Relaxed structures: Ta3W2Mo

The outermost plane of W on both faces of a (100) film of Ta3W2Mo was replaced by Co, Nb or Ru. The film has 18 atoms in its cell. They relaxed, at the in-plane lattice that an earlier step gave it.

A (100) film of Ta3W2Mo, about 8 Å thick (on the ordered crystal's own axes), relaxed in PBEsol:
18
Lattice="4.5272 0 0 0 7.8002 0 0 0 20.4765" pbc="T T F"
Ta 2.264 6.406 6.706
W 0 2.722 6.9
Ta 0 0.027 7.454
Mo 2.264 3.956 7.563
Ta 2.264 1.369 8.249
W 0 5.262 8.297
W 0 2.701 9.364
Ta 2.264 6.511 9.367
Ta 0 0.066 10.238
Mo 2.264 3.966 10.238
Ta 2.264 1.421 11.11
W 0 5.231 11.112
W 0 2.67 12.18
Ta 2.264 6.563 12.227
Mo 2.264 3.977 12.913
Ta 0 0.105 13.022
W 0 5.21 13.577
Ta 2.264 1.527 13.771

A (100) film of Ta3W2Mo, about 8 Å thick (on the ordered crystal's own axes), with Co for the outermost W, spin-polarized, relaxed in PBEsol:
18
Lattice="4.5272 0 0 0 7.8002 0 0 0 20.0647" pbc="T T F"
Ta 2.264 6.384 6.516
Co 0 2.7 6.845
Ta 0 0.071 7.231
Mo 2.264 3.944 7.327
Ta 2.264 1.364 8.09
W 0 5.233 8.09
W 0 2.7 9.142
Ta 2.264 6.501 9.145
Ta 0 0.066 10.032
Mo 2.264 3.966 10.032
Ta 2.264 1.431 10.92
W 0 5.232 10.923
W 0 2.699 11.975
Ta 2.264 6.568 11.975
Mo 2.264 3.989 12.737
Ta 0 0.061 12.834
Co 0 5.233 13.22
Ta 2.264 1.548 13.549

A (100) film of Ta3W2Mo, about 8 Å thick (on the ordered crystal's own axes), with Nb for the outermost W, relaxed in PBEsol:
18
Lattice="4.5272 0 0 0 7.8002 0 0 0 20.0647" pbc="T T F"
Ta 2.264 6.419 6.488
Nb 0 2.716 6.571
Ta 0 7.782 7.266
Mo 2.264 3.983 7.378
Ta 2.264 1.368 8.046
W 0 5.239 8.158
W 0 2.689 9.138
Ta 2.264 6.52 9.159
Ta 0 0.066 10.032
Mo 2.264 3.966 10.032
Ta 2.264 1.412 10.906
W 0 5.244 10.927
W 0 2.693 11.907
Ta 2.264 6.565 12.019
Mo 2.264 3.95 12.687
Ta 0 0.151 12.799
Nb 0 5.216 13.494
Ta 2.264 1.513 13.577

A (100) film of Ta3W2Mo, about 8 Å thick (on the ordered crystal's own axes), with Ru for the outermost W, relaxed in PBEsol:
18
Lattice="4.5272 0 0 0 7.8002 0 0 0 20.0647" pbc="T T F"
Ta 2.264 6.366 6.507
Ru 0 2.693 6.697
Ta 0 0.07 7.233
Mo 2.264 3.938 7.324
Ta 2.264 1.357 8.096
W 0 5.255 8.096
W 0 2.708 9.127
Ta 2.264 6.498 9.142
Ta 0 0.066 10.032
Mo 2.264 3.966 10.032
Ta 2.264 1.435 10.923
W 0 5.225 10.938
W 0 2.678 11.969
Ta 2.264 6.575 11.969
Mo 2.264 3.994 12.741
Ta 0 0.063 12.831
Ru 0 5.24 13.367
Ta 2.264 1.567 13.558
